Relaxed structures: MnGa2SbO8

One point defect at a time was put into MnGa2SbO8: O vacancy (next to 2 Ga and 1 Sb); O vacancy (next to 1 Ga, 1 Mn and 1 Sb); Ga vacancy. The perfect cell has 24 atoms. Its lattice was held, and the atoms relaxed.

MnGa2SbO8 (Cmmm), spin-polarized, relaxed in r2SCAN+rVV10:
{"group": "Cmmm", "cell": {"a": 6.308, "b": 6.438, "c": 5.978}, "sites": [["Ga", "4l", 0, 0.5, 0.2477], ["Mn", "2a", 0, 0, 0], ["O", "4g", 0.2066, 0.5, 0], ["O", "4h", 0.1929, 0.5, 0.5], ["O", "8n", 0, 0.1934, 0.2378], ["Sb", "2d", 0, 0, 0.5]]}

A neutral O vacancy (next to 2 Ga and 1 Sb) in MnGa2SbO8 (Cmmm), 24-atom cell, spin-polarized, relaxed in r2SCAN:
{"group": "Imm2", "cell": {"a": 6.462, "b": 11.97, "c": 6.326}, "sites": [["Ga", "4d", 0, 0.1457, 0.5113], ["Ga", "4d", 0, 0.3759, 0.5053], ["Mn", "4d", 0, 0.2514, 0.0058], ["O", "2a", 0, 0, 0.6365], ["O", "2b", 0, 0.5, 0.3097], ["O", "2b", 0, 0.5, 0.6974], ["O", "4d", 0, 0.2535, 0.3012], ["O", "4d", 0, 0.2562, 0.712], ["O", "8e", 0.1876, 0.1233, 0.0053], ["O", "8e", 0.1954, 0.3711, 0.0021], ["Sb", "2a", 0, 0, 0.9441], ["Sb", "2b", 0, 0.5, 0.0029]]}

A neutral O vacancy (next to 2 Ga and 1 Sb) in MnGa2SbO8 (Cmmm), 24-atom cell, spin-polarized, relaxed in PBEsol:
{"group": "Imm2", "cell": {"a": 6.492, "b": 11.966, "c": 6.297}, "sites": [["Ga", "4d", 0, 0.1452, 0.5105], ["Ga", "4d", 0, 0.3752, 0.5051], ["Mn", "4d", 0, 0.2515, 0.0054], ["O", "2a", 0, 0, 0.6341], ["O", "2b", 0, 0.5, 0.3115], ["O", "2b", 0, 0.5, 0.6958], ["O", "4d", 0, 0.2533, 0.3004], ["O", "4d", 0, 0.256, 0.7121], ["O", "8e", 0.1872, 0.1246, 0.006], ["O", "8e", 0.1947, 0.3701, 0.0024], ["Sb", "2a", 0, 0, 0.946], ["Sb", "2b", 0, 0.5, 0.0031]]}

A neutral O vacancy (next to 1 Ga, 1 Mn and 1 Sb) in MnGa2SbO8 (Cmmm), 24-atom cell, spin-polarized, relaxed in r2SCAN:
23
Lattice="6.3255 0 0 0 -6.4624 0 -3.1628 3.2312 -5.9848" pbc="T T T"
Mn 3.163 -3.257 -5.927
O -1.252 3.179 -5.928
O 1.252 3.179 -5.928
Ga 3.163 -0.016 -4.563
Ga 0 -2.948 -4.531
O 3.163 -1.983 -4.549
O 0 -1.028 -4.519
O 3.163 1.953 -4.55
Sb 3.163 -3.258 -3.053
O -1.196 -3.276 -3.038
O 1.196 -3.276 -3.038
O 1.925 0.057 -2.997
O 4.4 0.057 -2.997
Sb 0 -0.087 -2.817
O 3.163 -4.506 -1.48
O 3.163 -2.021 -1.526
O 0 -5.231 -1.383
Ga 0 -3.273 -1.449
O 0 -1.307 -1.369
Ga 3.163 -0.059 -1.417
Mn 3.163 -3.296 -0.17
O 1.324 -3.192 -0.006
O 5.001 -3.192 -0.006

A neutral O vacancy (next to 1 Ga, 1 Mn and 1 Sb) in MnGa2SbO8 (Cmmm), 24-atom cell, spin-polarized, relaxed in PBEsol:
23
Lattice="6.2974 0 0 0 -6.4925 0 -3.1487 3.2462 -5.983" pbc="T T T"
Mn 3.149 -3.272 -5.926
O -1.251 3.192 -5.928
O 1.251 3.192 -5.928
O 3.149 -1.997 -4.56
Ga 3.149 -0.019 -4.565
O 3.149 1.964 -4.563
Ga 0 -2.957 -4.536
O 0 -1.03 -4.528
Sb 3.149 -3.277 -3.053
O -1.181 -3.296 -3.037
O 1.181 -3.296 -3.037
O 1.929 0.064 -2.997
O 4.368 0.064 -2.997
Sb 0 -0.085 -2.815
O 3.149 -4.525 -1.466
O 3.149 -2.035 -1.515
O 0 -5.256 -1.368
Ga 0 -3.288 -1.448
O 0 -1.31 -1.357
Ga 3.149 -0.064 -1.414
Mn 3.149 -3.313 -0.169
O 1.32 -3.204 -0.005
O 4.978 -3.204 -0.005

A neutral Ga vacancy in MnGa2SbO8 (Cmmm), 24-atom cell, spin-polarized, relaxed in r2SCAN:
23
Lattice="6.3255 0 0 0 -6.4624 0 -3.1628 3.2312 -5.9848" pbc="T T T"
O -1.861 0 -5.974
O 1.861 0 -5.974
Mn 3.163 -3.231 -5.911
Mn 0 0 -5.897
O 0 -1.234 -4.601
O 0 1.234 -4.601
O 3.163 -1.994 -4.546
Ga 3.163 0 -4.527
O 3.163 1.994 -4.546
Sb 0 0 -2.956
O 1.944 0 -3.016
O 4.382 0 -3.016
O -1.262 -3.231 -2.94
O 1.262 -3.231 -2.94
Sb 3.163 -3.231 -2.94
Ga 0 -3.231 -1.525
Ga 3.163 0 -1.459
O 0 -5.192 -1.445
O 3.163 -4.501 -1.365
O 3.163 -1.961 -1.365
O 0 -1.271 -1.445
O 1.691 0 -0.145
O 4.634 0 -0.145

A neutral Ga vacancy in MnGa2SbO8 (Cmmm), 24-atom cell, spin-polarized, relaxed in PBEsol:
23
Lattice="6.2974 0 0 0 -6.4925 0 -3.1487 3.2462 -5.983" pbc="T T T"
Mn 3.149 -3.246 -5.878
Mn 0 0 -5.843
O 3.149 -2.012 -4.553
O 0 -1.212 -4.617
O 0 1.212 -4.617
O 3.149 2.012 -4.553
Ga 3.149 0 -4.546
O -1.251 -3.246 -2.979
O 1.251 -3.246 -2.979
O 1.95 0 -3.022
O 4.348 0 -3.022
Sb 3.149 -3.246 -2.889
Sb 0 0 -2.941
Ga 0 -3.246 -1.549
O 0 -5.204 -1.442
O 0 -1.289 -1.442
Ga 3.149 0 -1.444
O 3.149 -4.528 -1.322
O 3.149 -1.965 -1.322
O 1.648 0 -0.159
O 4.65 0 -0.159
O 1.312 -3.246 -0.007
O 4.986 -3.246 -0.007

A neutral Ga vacancy in MnGa2SbO8 (Cmmm), 24-atom cell, spin-polarized, relaxed in r2SCAN+rVV10:
23
Lattice="6.3082 0 0 0 -6.4376 0 -3.1541 3.2188 -5.9781" pbc="T T T"
O -1.854 0 -5.969
O 1.854 0 -5.969
Mn 3.154 -3.219 -5.901
Mn 0 0 -5.893
O 0 -1.239 -4.596
O 0 1.239 -4.596
O 3.154 -1.982 -4.542
Ga 3.154 0 -4.522
O 3.154 1.982 -4.542
O -1.254 -3.219 -2.951
O 1.254 -3.219 -2.951
Sb 0 0 -2.951
O 1.939 0 -3.012
O 4.37 0 -3.012
Sb 3.154 -3.219 -2.936
Ga 0 -3.219 -1.529
Ga 3.154 0 -1.451
O 0 -5.17 -1.439
O 3.154 -4.485 -1.362
O 3.154 -1.953 -1.362
O 0 -1.268 -1.439
O 1.691 0 -0.135
O 4.617 0 -0.135
